Relaxed structures: CdTe

In CdTe, every Te atom was replaced by S or Se. Each began in the structure of CdTe, and the atoms and the lattice relaxed within its symmetry.

CdTe (F-43m), relaxed in WC (Quantum ESPRESSO):
{"group": "F-43m", "cell": {"a": 6.507}, "sites": [["Cd", "4a", 0, 0, 0], ["Te", "4c", 0.25, 0.25, 0.25]]}
